Relaxed structures: GdRu4Sn6

The amount of Sb in GdRu4Sn6 was varied, by putting it in place of one Sn atom (site 1 of 2) in cells of 22 and 11 atoms. In each cell the atoms and the lattice relaxed.

GdRu4Sn6 (I-42m), spin-polarized, relaxed in HSE06:
{"group": "I-42m", "cell": {"a": 6.839, "c": 9.768}, "sites": [["Gd", "2a", 0, 0, 0], ["Ru", "8i", 0.1733, 0.1733, 0.5776], ["Sn", "4c", 0, 0.5, 0], ["Sn", "8i", 0.1757, 0.1757, 0.2944]]}

GdRu4Sn6 (I-42m), spin-polarized, relaxed in HSEsol:
{"group": "I-42m", "cell": {"a": 6.785, "c": 9.693}, "sites": [["Gd", "2a", 0, 0, 0], ["Ru", "8i", 0.173, 0.173, 0.5775], ["Sn", "4c", 0, 0.5, 0], ["Sn", "8i", 0.1758, 0.1758, 0.2943]]}

Sb substituting for Sn (site 1 of 2) in GdRu4Sn6 (I-42m), 8.33% Sb, spin-polarized, relaxed in PBEsol:
{"group": "P222", "cell": {"a": 6.8, "b": 6.836, "c": 9.784}, "sites": [["Gd", "1a", 0, 0, 0], ["Gd", "1h", 0.5, 0.5, 0.5], ["Ru", "4u", 0.1723, 0.1725, 0.4227], ["Ru", "4u", 0.3246, 0.3284, 0.9239], ["Sb", "1c", 0, 0.5, 0], ["Sn", "1b", 0.5, 0, 0], ["Sn", "1f", 0.5, 0, 0.5], ["Sn", "1g", 0, 0.5, 0.5], ["Sn", "4u", 0.1765, 0.1747, 0.706], ["Sn", "4u", 0.3274, 0.323, 0.2081]]}

Sb substituting for Sn (site 1 of 2) in GdRu4Sn6 (I-42m), 8.33% Sb, spin-polarized, relaxed in HSE06:
{"group": "P222", "cell": {"a": 6.808, "b": 6.844, "c": 9.787}, "sites": [["Gd", "1a", 0, 0, 0], ["Gd", "1h", 0.5, 0.5, 0.5], ["Ru", "4u", 0.1732, 0.1734, 0.4223], ["Ru", "4u", 0.3234, 0.3276, 0.9236], ["Sb", "1c", 0, 0.5, 0], ["Sn", "1b", 0.5, 0, 0], ["Sn", "1f", 0.5, 0, 0.5], ["Sn", "1g", 0, 0.5, 0.5], ["Sn", "4u", 0.1759, 0.1741, 0.705], ["Sn", "4u", 0.3275, 0.3235, 0.2071]]}

Sb substituting for Sn (site 1 of 2) in GdRu4Sn6 (I-42m), 8.33% Sb, spin-polarized, relaxed in HSEsol:
{"group": "P222", "cell": {"a": 6.756, "b": 6.79, "c": 9.71}, "sites": [["Gd", "1a", 0, 0, 0], ["Gd", "1h", 0.5, 0.5, 0.5], ["Ru", "4u", 0.1729, 0.1731, 0.4223], ["Ru", "4u", 0.3239, 0.328, 0.9236], ["Sb", "1c", 0, 0.5, 0], ["Sn", "1b", 0.5, 0, 0], ["Sn", "1f", 0.5, 0, 0.5], ["Sn", "1g", 0, 0.5, 0.5], ["Sn", "4u", 0.1761, 0.1743, 0.7051], ["Sn", "4u", 0.3274, 0.3232, 0.2072]]}

Sb substituting for Sn (site 1 of 2) in GdRu4Sn6 (I-42m), 16.7% Sb, spin-polarized, relaxed in PBEsol:
{"group": "I222", "cell": {"a": 6.767, "b": 6.841, "c": 9.813}, "sites": [["Gd", "2a", 0, 0, 0], ["Ru", "8k", 0.1751, 0.1715, 0.4234], ["Sb", "2d", 0, 0.5, 0], ["Sn", "2b", 0, 0.5, 0.5], ["Sn", "8k", 0.1733, 0.1757, 0.7076]]}

Sb substituting for Sn (site 1 of 2) in GdRu4Sn6 (I-42m), 16.7% Sb, spin-polarized, relaxed in HSE06:
{"group": "I222", "cell": {"a": 6.771, "b": 6.845, "c": 9.817}, "sites": [["Gd", "2a", 0, 0, 0], ["Ru", "8k", 0.1761, 0.1722, 0.4228], ["Sb", "2d", 0, 0.5, 0], ["Sn", "2b", 0, 0.5, 0.5], ["Sn", "8k", 0.1734, 0.1756, 0.7064]]}

Sb substituting for Sn (site 1 of 2) in GdRu4Sn6 (I-42m), 16.7% Sb, spin-polarized, relaxed in HSEsol:
{"group": "I222", "cell": {"a": 6.721, "b": 6.792, "c": 9.739}, "sites": [["Gd", "2a", 0, 0, 0], ["Ru", "8k", 0.1757, 0.1718, 0.4228], ["Sb", "2d", 0, 0.5, 0], ["Sn", "2b", 0, 0.5, 0.5], ["Sn", "8k", 0.1734, 0.1757, 0.7065]]}
